Computed properties of Mg2ScAu (P4mm)

This crystal was derived from Mg2ScCu (P4mm) by replacing Cu by Au.

Structure relaxed by r2SCAN in our DFT code. Relaxed separately: PBEsol (our DFT code).

Computing times, on virtual CPUs of a shared Intel Xeon server
Method | k-points | One run
r2SCAN (our DFT code) | 12×12×5 | 69 s on 1 CPU
PBEsol (our DFT code) | 12×12×5 | 26 s on 1 CPU
SCAN+rVV10 (VASP) | 12×12×5 | not given
r2SCAN+SOC (our DFT code) | 12×12×5 | 1.9 min on 1 CPU
HSE06 (our DFT code) | 10×10×4 | 1.8 min on 4 CPUs
One run is the wall time to compute the 4-atom cell from scratch, at fixed geometry with those k-points, plus any analysis of its bands, orbitals and charges, which differs between methods.

The cell's proportions changed by 24% as it relaxed. The plasma energy is the unscreened one, from the bands' slopes on the Fermi surface, which was sampled on a fine grid of its own, and not on the k-mesh. It is not the plasmon's energy, which is shifted by transitions between bands. Among metals that have been measured, Drude fits to optical data mostly come within 10% of such values for simple and noble metals. They are up to about 40% lower for transition metals and their compounds, and lower still for strongly correlated ones. The mean over directions is a root mean square. Spin-orbit coupling can matter with Au: in tests on metals with 5d elements, it lowered the plasma energy by 5% typically and 17% at most. The resistivity is only the part that phonons cause in a perfect, ordered crystal, by the Boltzmann equation with harmonic phonons and no thermal expansion. In tests, half of 74 compounds measured 1.1 to 2 times r2SCAN's value, or 1.2 to 2.1 times PBEsol's, in part from their defects. A quarter measured more, carbides often several times as much, and a few about a third less than was computed. Spin-orbit coupling is left out, and can matter with Au: in tests with Ta, W, Re, Ir and Pt, leaving it out put the resistivity 4 to 36% low. The mean over directions is the inverse of the mean conductivity, and is near a polycrystal's value.

The crystal is tetragonal (P4mm). Its primitive cell in fractional coordinates:
a, b, c = 3.446, 3.446, 6.9 Å; α, β, γ = 90°, 90°, 90°
Mg 0 0 0.4316
Mg 0.5 0.5 0.696
Sc 0 0 0.9858
Au 0.5 0.5 0.1997

At 0 K, r2SCAN finds no imaginary vibration in a supercell of 128 atoms.

Method | Formation energy (eV/atom) | Volume per atom (Å³) | Resistivity from phonons at 300 K (mean over directions), in μΩ cm | Drude plasma energy (mean over directions), in eV
r2SCAN | −0.427 | 20.48 | 17.2 | 4.79
PBEsol | −0.407 | 20.14 | 17.6 | 4.62

It has no band gap in r2SCAN. It has none in HSE06 either.